Relaxed structures: La2IrIn8

In La2IrIn8, one La atom in 6 was replaced by Sr, Zr or Hf. All runs used one cell of 33 atoms, in which the atoms and the lattice relaxed.

La2IrIn8 (Cmmm), relaxed in r2SCAN:
{"group": "Cmmm", "cell": {"a": 6.679, "b": 6.706, "c": 12.396}, "sites": [["In", "4f", 0.25, 0.25, 0.5], ["In", "4l", 0, 0.5, 0.3052], ["In", "8m", 0.25, 0.25, 0.1183], ["Ir", "2a", 0, 0, 0], ["La", "4k", 0, 0, 0.3051]]}

La2IrIn8 (Cmmm), relaxed in PBEsol:
{"group": "Cmmm", "cell": {"a": 6.613, "b": 6.639, "c": 12.25}, "sites": [["In", "4f", 0.25, 0.25, 0.5], ["In", "4l", 0, 0.5, 0.3069], ["In", "8m", 0.25, 0.25, 0.1198], ["Ir", "2a", 0, 0, 0], ["La", "4k", 0, 0, 0.3055]]}

Sr substituting for La in La2IrIn8 (Cmmm), 1 in 6, relaxed in r2SCAN:
{"group": "Cmm2", "cell": {"a": 6.708, "b": 20.053, "c": 12.411}, "sites": [["In", "2b", 0, 0.5, 0.3044], ["In", "2b", 0, 0.5, 0.6949], ["In", "4c", 0.25, 0.25, 0.1183], ["In", "4c", 0.25, 0.25, 0.5003], ["In", "4c", 0.25, 0.25, 0.882], ["In", "4e", 0, 0.1665, 0.6956], ["In", "4e", 0, 0.1665, 0.3047], ["In", "8f", 0.2496, 0.4163, 0.4997], ["In", "8f", 0.2498, 0.0834, 0.1181], ["In", "8f", 0.2499, 0.0832, 0.8819], ["Ir", "2a", 0, 0, 0.0004], ["Ir", "4e", 0, 0.3331, 0.0006], ["La", "2a", 0, 0, 0.305], ["La", "4e", 0, 0.3328, 0.3043], ["La", "4e", 0, 0.3335, 0.6953], ["Sr", "2a", 0, 0, 0.6945]]}

Sr substituting for La in La2IrIn8 (Cmmm), 1 in 6, relaxed in PBEsol:
{"group": "Cmm2", "cell": {"a": 6.64, "b": 19.858, "c": 12.266}, "sites": [["In", "2b", 0, 0.5, 0.3062], ["In", "2b", 0, 0.5, 0.6934], ["In", "4c", 0.25, 0.25, 0.1196], ["In", "4c", 0.25, 0.25, 0.5002], ["In", "4c", 0.25, 0.25, 0.8805], ["In", "4e", 0, 0.1665, 0.694], ["In", "4e", 0, 0.1665, 0.3063], ["In", "8f", 0.2495, 0.4163, 0.4996], ["In", "8f", 0.2498, 0.0832, 0.8805], ["In", "8f", 0.25, 0.0834, 0.1196], ["Ir", "2a", 0, 0, 0.0009], ["Ir", "4e", 0, 0.3331, 0.0004], ["La", "2a", 0, 0, 0.3053], ["La", "4e", 0, 0.3329, 0.3048], ["La", "4e", 0, 0.3334, 0.6948], ["Sr", "2a", 0, 0, 0.6939]]}

Zr substituting for La in La2IrIn8 (Cmmm), 1 in 6, relaxed in r2SCAN:
{"group": "Cmm2", "cell": {"a": 6.666, "b": 19.896, "c": 12.278}, "sites": [["In", "2b", 0, 0.5, 0.3077], ["In", "2b", 0, 0.5, 0.6923], ["In", "4c", 0.25, 0.25, 0.1174], ["In", "4c", 0.25, 0.25, 0.4996], ["In", "4c", 0.25, 0.25, 0.8799], ["In", "4e", 0, 0.1617, 0.6934], ["In", "4e", 0, 0.1673, 0.3032], ["In", "8f", 0.2442, 0.0797, 0.5079], ["In", "8f", 0.2466, 0.0809, 0.8768], ["In", "8f", 0.2481, 0.4161, 0.118], ["Ir", "2a", 0, 0, 0.0014], ["Ir", "4e", 0, 0.3349, 0.9945], ["La", "2a", 0, 0, 0.3046], ["La", "4e", 0, 0.331, 0.6943], ["La", "4e", 0, 0.3348, 0.3099], ["Zr", "2a", 0, 0, 0.6989]]}

Zr substituting for La in La2IrIn8 (Cmmm), 1 in 6, relaxed in PBEsol:
{"group": "Cmm2", "cell": {"a": 6.602, "b": 19.72, "c": 12.136}, "sites": [["In", "2b", 0, 0.5, 0.3093], ["In", "2b", 0, 0.5, 0.691], ["In", "4c", 0.25, 0.25, 0.1189], ["In", "4c", 0.25, 0.25, 0.4998], ["In", "4c", 0.25, 0.25, 0.8786], ["In", "4e", 0, 0.1623, 0.692], ["In", "4e", 0, 0.167, 0.3056], ["In", "8f", 0.2445, 0.0801, 0.5069], ["In", "8f", 0.247, 0.0811, 0.8756], ["In", "8f", 0.2484, 0.4162, 0.1195], ["Ir", "2a", 0, 0, 0.001], ["Ir", "4e", 0, 0.3348, 0.9949], ["La", "2a", 0, 0, 0.3049], ["La", "4e", 0, 0.3313, 0.6938], ["La", "4e", 0, 0.3346, 0.31], ["Zr", "2a", 0, 0, 0.6988]]}

Hf substituting for La in La2IrIn8 (Cmmm), 1 in 6, relaxed in r2SCAN:
{"group": "Cmm2", "cell": {"a": 6.667, "b": 19.89, "c": 12.27}, "sites": [["Hf", "2a", 0, 0, 0.699], ["In", "2b", 0, 0.5, 0.3078], ["In", "2b", 0, 0.5, 0.6923], ["In", "4c", 0.25, 0.25, 0.1174], ["In", "4c", 0.25, 0.25, 0.4995], ["In", "4c", 0.25, 0.25, 0.8799], ["In", "4e", 0, 0.1607, 0.6934], ["In", "4e", 0, 0.1673, 0.303], ["In", "8f", 0.2436, 0.0794, 0.5089], ["In", "8f", 0.2464, 0.0806, 0.8762], ["In", "8f", 0.248, 0.416, 0.1177], ["Ir", "2a", 0, 0, 0.002], ["Ir", "4e", 0, 0.335, 0.994], ["La", "2a", 0, 0, 0.3041], ["La", "4e", 0, 0.3304, 0.6944], ["La", "4e", 0, 0.3348, 0.31]]}

Hf substituting for La in La2IrIn8 (Cmmm), 1 in 6, relaxed in PBEsol:
{"group": "Cmm2", "cell": {"a": 6.604, "b": 19.716, "c": 12.128}, "sites": [["Hf", "2a", 0, 0, 0.6986], ["In", "2b", 0, 0.5, 0.3093], ["In", "2b", 0, 0.5, 0.691], ["In", "4c", 0.25, 0.25, 0.1189], ["In", "4c", 0.25, 0.25, 0.4997], ["In", "4c", 0.25, 0.25, 0.8786], ["In", "4e", 0, 0.1615, 0.692], ["In", "4e", 0, 0.167, 0.3055], ["In", "8f", 0.2441, 0.0798, 0.5078], ["In", "8f", 0.2467, 0.0809, 0.8751], ["In", "8f", 0.2483, 0.4161, 0.1193], ["Ir", "2a", 0, 0, 0.0016], ["Ir", "4e", 0, 0.3349, 0.9945], ["La", "2a", 0, 0, 0.3046], ["La", "4e", 0, 0.3308, 0.694], ["La", "4e", 0, 0.3347, 0.31]]}
